Relaxed structures: Ge2Sb2Se5

The Ge and Sb atoms of Ge2Sb2Se5 were arranged in different patterns on the sites that they share. All patterns used one cell of 18 atoms with 8 of these sites, and the atoms and the lattice relaxed.

Ge2Sb2Se5 (P-3m1), P-3m1 order with 29% unlike pairs, relaxed in r2SCAN+rVV10 (VASP):
{"group": "P-3m1", "cell": {"a": 3.997, "c": 16.176}, "sites": [["Ge", "2d", "1/3", "2/3", 0.0998], ["Sb", "2c", 0, 0, 0.3156], ["Se", "1a", 0, 0, 0], ["Se", "2d", "1/3", "2/3", 0.4116], ["Se", "2d", "1/3", "2/3", 0.8026]]}

Ge2Sb2Se5 (P-3m1), P-3m1 order with 29% unlike pairs, relaxed in rev-vdW-DF2 (VASP):
{"group": "P-3m1", "cell": {"a": 4.027, "c": 16.068}, "sites": [["Ge", "2d", "1/3", "2/3", 0.1012], ["Sb", "2c", 0, 0, 0.3195], ["Se", "1a", 0, 0, 0], ["Se", "2d", "1/3", "2/3", 0.4175], ["Se", "2d", "1/3", "2/3", 0.7997]]}

Ge2Sb2Se5 (P-3m1), P-3m1 order with 43% unlike pairs, relaxed in r2SCAN+rVV10 (VASP):
{"group": "P-3m1", "cell": {"a": 3.976, "c": 33.065}, "sites": [["Ge", "2c", 0, 0, 0.4185], ["Ge", "2d", "1/3", "2/3", 0.1971], ["Sb", "2c", 0, 0, 0.0909], ["Sb", "2d", "1/3", "2/3", 0.6966], ["Se", "2c", 0, 0, 0.2456], ["Se", "2d", "1/3", "2/3", 0.0436], ["Se", "2d", "1/3", "2/3", 0.3513], ["Se", "2d", "1/3", "2/3", 0.5433], ["Se", "2d", "1/3", "2/3", 0.851]]}

Ge2Sb2Se5 (P-3m1), P-3m1 order with 43% unlike pairs, relaxed in rev-vdW-DF2 (VASP):
{"group": "P-3m1", "cell": {"a": 4.006, "c": 32.764}, "sites": [["Ge", "2c", 0, 0, 0.4202], ["Ge", "2d", "1/3", "2/3", 0.1967], ["Sb", "2c", 0, 0, 0.089], ["Sb", "2d", "1/3", "2/3", 0.6954], ["Se", "2c", 0, 0, 0.2463], ["Se", "2d", "1/3", "2/3", 0.0408], ["Se", "2d", "1/3", "2/3", 0.3536], ["Se", "2d", "1/3", "2/3", 0.5406], ["Se", "2d", "1/3", "2/3", 0.8521]]}

Ge2Sb2Se5 (P3m1), relaxed in rev-vdW-DF2 (VASP):
{"group": "P3m1", "cell": {"a": 3.965, "c": 32.96}, "sites": [["Ge", "1a", 0, 0, 0.1762], ["Ge", "1a", 0, 0, 0.3355], ["Ge", "1a", 0, 0, 0.6647], ["Ge", "1b", "1/3", "2/3", 0.4412], ["Sb", "1a", 0, 0, 0.8241], ["Sb", "1b", "1/3", "2/3", 0.9434], ["Sb", "1c", "2/3", "1/3", 0.0614], ["Sb", "1c", "2/3", "1/3", 0.5533], ["Se", "1a", 0, 0, 0.5006], ["Se", "1a", 0, 0, 0.9999], ["Se", "1b", "1/3", "2/3", 0.1111], ["Se", "1b", "1/3", "2/3", 0.2954], ["Se", "1b", "1/3", "2/3", 0.6065], ["Se", "1b", "1/3", "2/3", 0.7757], ["Se", "1c", "2/3", "1/3", 0.2155], ["Se", "1c", "2/3", "1/3", 0.3991], ["Se", "1c", "2/3", "1/3", 0.7066], ["Se", "1c", "2/3", "1/3", 0.8897]]}

Ge2Sb2Se5 (P-3m1), P-3m1 order with 14% unlike pairs, relaxed in r2SCAN+rVV10 (VASP):
{"group": "P-3m1", "cell": {"a": 3.951, "c": 33.748}, "sites": [["Ge", "2c", 0, 0, 0.0795], ["Ge", "2d", "1/3", "2/3", 0.1846], ["Sb", "2c", 0, 0, 0.4108], ["Sb", "2d", "1/3", "2/3", 0.7026], ["Se", "2c", 0, 0, 0.2494], ["Se", "2d", "1/3", "2/3", 0.0419], ["Se", "2d", "1/3", "2/3", 0.3535], ["Se", "2d", "1/3", "2/3", 0.5424], ["Se", "2d", "1/3", "2/3", 0.8537]]}

Ge2Sb2Se5 (P-3m1), P-3m1 order with 14% unlike pairs, relaxed in rev-vdW-DF2 (VASP):
{"group": "P-3m1", "cell": {"a": 3.988, "c": 33.28}, "sites": [["Ge", "2c", 0, 0, 0.0784], ["Ge", "2d", "1/3", "2/3", 0.1842], ["Sb", "2c", 0, 0, 0.4124], ["Sb", "2d", "1/3", "2/3", 0.7027], ["Se", "2c", 0, 0, 0.2482], ["Se", "2d", "1/3", "2/3", 0.0398], ["Se", "2d", "1/3", "2/3", 0.3541], ["Se", "2d", "1/3", "2/3", 0.5397], ["Se", "2d", "1/3", "2/3", 0.8553]]}
